Relaxed structures: Ti3Te4

In Ti3Te4 at 4.5 GPa, every Ti atom was replaced by Ni, Sn or Hf. Each began in the structure of Ti3Te4, and the atoms and the lattice relaxed at 4.5 GPa within its symmetry.

Ti3Te4 (C2/m), at 4.5 GPa, relaxed in PBEsol (VASP):
{"group": "C2/m", "cell": {"a": 13.895, "b": 3.643, "c": 6.845, "beta": 118.76}, "sites": [["Te", "4i", 0.1022, 0, 0.4478], ["Te", "4i", 0.1349, 0.5, 0.9512], ["Ti", "2a", 0, 0, 0], ["Ti", "4i", 0.2477, 0, 0.2972]]}

Ni3Te4 (C2/m), at 4.5 GPa, relaxed in r2SCAN (VASP):
{"group": "C2/m", "cell": {"a": 12.394, "b": 3.909, "c": 6.625, "beta": 122.31}, "sites": [["Ni", "2a", 0, 0, 0], ["Ni", "4i", 0.2462, 0.5, 0.7344], ["Te", "4i", 0.1214, 0, 0.4638], ["Te", "4i", 0.1292, 0.5, 0.9642]]}

Ni3Te4 (C2/m), at 4.5 GPa, relaxed in PBEsol (VASP):
{"group": "C2/m", "cell": {"a": 12.178, "b": 3.889, "c": 6.587, "beta": 122.66}, "sites": [["Ni", "2a", 0, 0, 0], ["Ni", "4i", 0.247, 0.5, 0.7573], ["Te", "4i", 0.1208, 0, 0.7765], ["Te", "4i", 0.1277, 0.5, 0.2952]]}

Sn3Te4 (C2/m), at 4.5 GPa, relaxed in r2SCAN (VASP):
{"group": "C2/m", "cell": {"a": 16.118, "b": 4.094, "c": 7.177, "beta": 116.36}, "sites": [["Sn", "2a", 0, 0, 0], ["Sn", "4i", 0.2491, 0.5, 0.7291], ["Te", "4i", 0.1181, 0, 0.4626], ["Te", "4i", 0.123, 0.5, 0.9425]]}

Hf3Te4 (C2/m), at 4.5 GPa, relaxed in r2SCAN (VASP):
{"group": "C2/m", "cell": {"a": 14.736, "b": 3.813, "c": 7.125, "beta": 118.63}, "sites": [["Hf", "2a", 0, 0, 0], ["Hf", "4i", 0.2489, 0, 0.3057], ["Te", "4i", 0.0998, 0, 0.4495], ["Te", "4i", 0.1368, 0.5, 0.9569]]}

Hf3Te4 (C2/m), at 4.5 GPa, relaxed in PBEsol (VASP):
{"group": "C2/m", "cell": {"a": 14.578, "b": 3.72, "c": 7.08, "beta": 118.51}, "sites": [["Hf", "2a", 0, 0, 0], ["Hf", "4i", 0.2481, 0, 0.3048], ["Te", "4i", 0.0976, 0, 0.4484], ["Te", "4i", 0.1369, 0.5, 0.9503]]}
